Relaxed structures: HgSe

Films of HgSe with (11-20) faces were cut to different thicknesses. Each has the bulk's composition, and bare surfaces. The in-plane lattice was held at the bulk's, and all atoms relaxed.

The (11-20) surface of HgSe (P63mc), 4.4 Å film, relaxed in r2SCAN (VASP):
8
Lattice="7.1632 0 0 0 7.5832 0 0 0 15.2166" pbc="T T F"
Se 2.542 1.099 6.309
Se 6.124 6.484 6.309
Hg 0.15 1.065 7.331
Hg 3.732 6.518 7.331
Hg 3.732 2.727 7.886
Hg 0.15 4.856 7.886
Se 6.124 2.693 8.908
Se 2.542 4.89 8.908

The (11-20) surface of HgSe (P63mc), 4.4 Å film, relaxed in PBE (VASP):
8
Lattice="7.2551 0 0 0 7.6786 0 0 0 15.2166" pbc="T T F"
Se 2.581 1.133 6.307
Se 6.209 6.546 6.307
Hg 0.146 1.051 7.31
Hg 3.773 6.628 7.31
Hg 3.773 2.789 7.907
Hg 0.146 4.89 7.907
Se 6.209 2.707 8.909
Se 2.581 4.972 8.909

The (11-20) surface of HgSe (P63mc), 6.6 Å film, relaxed in r2SCAN (VASP):
12
Lattice="7.1632 0 0 0 7.5832 0 0 0 17.4332" pbc="T T F"
Se 2.628 1.466 6.383
Se 6.209 6.117 6.383
Hg 0.209 0.765 6.975
Hg 3.791 6.818 6.975
Se 6.17 2.443 8.717
Hg 3.396 2.529 8.717
Se 2.588 5.14 8.717
Hg 6.977 5.054 8.717
Hg 0.209 0.765 10.458
Hg 3.791 6.818 10.458
Se 2.628 1.466 11.05
Se 6.209 6.117 11.05

The (11-20) surface of HgSe (P63mc), 6.6 Å film, relaxed in PBE (VASP):
12
Lattice="7.2551 0 0 0 7.6786 0 0 0 17.4332" pbc="T T F"
Se 2.663 1.456 6.36
Se 6.291 6.223 6.36
Hg 0.196 0.814 6.948
Hg 3.823 6.865 6.948
Hg 3.461 2.526 8.717
Se 6.258 2.505 8.717
Se 2.63 5.174 8.717
Hg 7.088 5.153 8.717
Hg 0.196 0.814 10.485
Hg 3.823 6.865 10.485
Se 2.663 1.456 11.073
Se 6.291 6.223 11.073

The (11-20) surface of HgSe (P63mc), 8.9 Å film, relaxed in r2SCAN (VASP):
16
Lattice="7.1632 0 0 0 7.5832 0 0 0 19.6498" pbc="T T F"
Se 2.574 1.189 6.333
Se 6.156 6.394 6.333
Hg 0.164 0.966 7.311
Hg 3.746 6.617 7.311
Hg 3.639 2.671 8.158
Hg 0.057 4.912 8.158
Se 6.171 2.596 8.955
Se 2.589 4.987 8.955
Se 2.589 1.196 10.695
Se 6.171 6.388 10.695
Hg 0.057 1.12 11.492
Hg 3.639 6.463 11.492
Hg 3.746 2.825 12.339
Hg 0.164 4.758 12.339
Se 6.156 2.602 13.317
Se 2.574 4.981 13.317

The (11-20) surface of HgSe (P63mc), 8.9 Å film, relaxed in PBE (VASP):
16
Lattice="7.2551 0 0 0 7.6786 0 0 0 19.6498" pbc="T T F"
Se 2.612 1.218 6.278
Se 6.24 6.461 6.278
Hg 0.159 0.977 7.217
Hg 3.787 6.701 7.217
Hg 3.682 2.718 8.133
Hg 0.055 4.96 8.133
Se 6.255 2.612 8.901
Se 2.627 5.066 8.901
Se 2.627 1.227 10.749
Se 6.255 6.452 10.749
Hg 0.055 1.121 11.517
Hg 3.682 6.557 11.517
Hg 3.787 2.862 12.433
Hg 0.159 4.817 12.433
Se 6.24 2.621 13.372
Se 2.612 5.057 13.372
